Sc3CuAu2Si3 (Amm2)

This crystal was modelled from ScCuSi (P-62m) by replacing 66.7% of the Cu by Au in an ordered pattern.

How was it computed?
PBEsol: plane-wave DFT (Quantum ESPRESSO), gave the structure
PET-OMAD-S: machine-learned potential, relaxed for itself
r2SCAN: meta-GGA DFT (VASP), at the PBEsol geometry
PBE: plane-wave DFT (VASP), relaxed for itself

Computing times, on virtual CPUs of a shared server
Method | k-points | One run
PBEsol (Quantum ESPRESSO) | 6×6×8 | 2.6 min on 8 CPUs
PBE (VASP) | 6×6×8 | not given
r2SCAN (VASP) | 6×6×8 | not given
PET-OMAD-S | n/a | under 1 s on 1 CPU
One run is the wall time to compute the 9-atom cell from scratch, at fixed geometry with those k-points, plus any analysis of its bands, orbitals and charges, which differs between methods.

The density of states is a broadened average over interpolated bands, and can be 20% or more from the value at the Fermi level itself.

Where are the atoms?
{"space_group": "Amm2 (No. 38)", "abc_angstrom": [3.943, 11.457, 6.485], "angles": [90, 90, 90], "sites": [["Si", "4e", 0.5, 0.1609, 0.4935], ["Si", "2a", 0, 0, 0.0178], ["Sc", "4d", 0, 0.2109, 0.2073], ["Sc", "2a", 0, 0, 0.5741], ["Au", "4e", 0.5, 0.3709, 0.3773], ["Cu", "2b", 0.5, 0, 0.252]]}

What does the calculation predict?
Property | Method and value
Formation energy (eV/atom) | PBEsol gives −0.806, PET-OMAD-S gives −0.808, PBE gives −0.736
Volume per atom (Å³) | PBEsol gives 16.28, PET-OMAD-S gives 16.31, PBE gives 16.95
Bulk modulus (GPa) | PET-OMAD-S gives 120
Density of states within 0.4 eV of E_F (states/eV per atom) | PBEsol gives 0.26, r2SCAN gives 0.22, PBE gives 0.27

It has no band gap in PBEsol. Local-orbital vdW-DF2 in the program SIESTA disagrees on the volume per atom, giving 18.28 Å³.

What is known of its stability?
At 0 K, PET-OMAD-S finds no imaginary vibration in a supercell of 72 atoms. Its PBEsol energy of mixing from ScCuSi and ScAuSi in the P31m structure is −6 meV/atom.